Relaxed structures: MnPtF6

In MnPtF6, every F atom was replaced by H, Cl or Br. Each began in the structure of MnPtF6, and the atoms and the lattice relaxed within its symmetry.

MnPtH6 (R-3), spin-polarized, relaxed in PBEsol:
{"group": "R-3", "cell": {"a": 4.363, "c": 11.534}, "sites": [["H", "18f", 0.0067, 0.3666, 0.0867], ["Mn", "3a", 0, 0, 0], ["Pt", "3b", 0, 0, 0.5]]}

MnPtH6 (R-3), spin-polarized, relaxed in r2SCAN:
{"group": "R-3", "cell": {"a": 4.49, "c": 11.796}, "sites": [["H", "18f", 0.0118, 0.7051, 0.4218], ["Mn", "3a", 0, 0, 0], ["Pt", "3b", 0, 0, 0.5]]}

MnPtCl6 (R-3), spin-polarized, relaxed in HSE06:
{"group": "R-3", "cell": {"a": 6.14, "c": 16.606}, "sites": [["Cl", "18f", 0.0009, 0.6897, 0.4196], ["Mn", "3a", 0, 0, 0], ["Pt", "3b", 0, 0, 0.5]]}

MnPtCl6 (R-3), spin-polarized, relaxed in PBEsol:
{"group": "R-3", "cell": {"a": 6.005, "c": 16.246}, "sites": [["Cl", "18f", 0.0059, 0.3227, 0.5828], ["Mn", "3a", 0, 0, 0], ["Pt", "3b", 0, 0, 0.5]]}

MnPtCl6 (R-3), spin-polarized, relaxed in r2SCAN:
{"group": "R-3", "cell": {"a": 6.075, "c": 16.569}, "sites": [["Cl", "18f", 0.0003, 0.6838, 0.4186], ["Mn", "3a", 0, 0, 0], ["Pt", "3b", 0, 0, 0.5]]}

MnPtBr6 (R-3), spin-polarized, relaxed in HISS:
{"group": "R-3", "cell": {"a": 6.459, "c": 17.558}, "sites": [["Br", "18f", 0.0081, 0.3176, 0.4196], ["Mn", "3a", 0, 0, 0], ["Pt", "3b", 0, 0, 0.5]]}
